Relaxed structures: TiZn2

A uniaxial stress strained TiZn2 along [11-20]. Positive strain is tensile. The atoms and the rest of the lattice relaxed, so that the only stress is the imposed one.

TiZn2 (P63/mmc), spin-polarized, relaxed in PBE (VASP):
{"group": "P6_3/mmc", "cell": {"a": 5.076, "c": 8.165}, "sites": [["Ti", "4f", "1/3", "2/3", 0.0668], ["Zn", "2a", 0, 0, 0], ["Zn", "6h", 0.1719, 0.3438, 0.75]]}

TiZn2 (P63/mmc), -0.5% uniaxial strain along [11-20], spin-polarized, relaxed in PBE (VASP):
{"group": "Cmcm", "cell": {"a": 5.05, "b": 8.801, "c": 8.175}, "sites": [["Ti", "8f", 0, 0.3332, 0.0667], ["Zn", "4a", 0, 0, 0], ["Zn", "4c", 0, 0.1719, 0.75], ["Zn", "8g", 0.2424, 0.414, 0.75]]}

TiZn2 (P63/mmc), -1% uniaxial strain along [11-20], spin-polarized, relaxed in PBE (VASP):
{"group": "Cmcm", "cell": {"a": 5.025, "b": 8.812, "c": 8.185}, "sites": [["Ti", "8f", 0, 0.333, 0.0666], ["Zn", "4a", 0, 0, 0], ["Zn", "4c", 0, 0.1718, 0.75], ["Zn", "8g", 0.2426, 0.414, 0.75]]}

TiZn2 (P63/mmc), -1.5% uniaxial strain along [11-20], spin-polarized, relaxed in PBE (VASP):
{"group": "Cmcm", "cell": {"a": 4.999, "b": 8.822, "c": 8.193}, "sites": [["Ti", "8f", 0, 0.3328, 0.0666], ["Zn", "4a", 0, 0, 0], ["Zn", "4c", 0, 0.1718, 0.75], ["Zn", "8g", 0.2428, 0.414, 0.75]]}

TiZn2 (P63/mmc), -1.5% uniaxial strain along [11-20], other dimensions held, spin-polarized, relaxed in PBE (VASP):
{"group": "Cmcm", "cell": {"a": 4.999, "b": 8.791, "c": 8.165}, "sites": [["Ti", "8f", 0, 0.3329, 0.0665], ["Zn", "4a", 0, 0, 0], ["Zn", "4c", 0, 0.1718, 0.75], ["Zn", "8g", 0.2427, 0.414, 0.75]]}
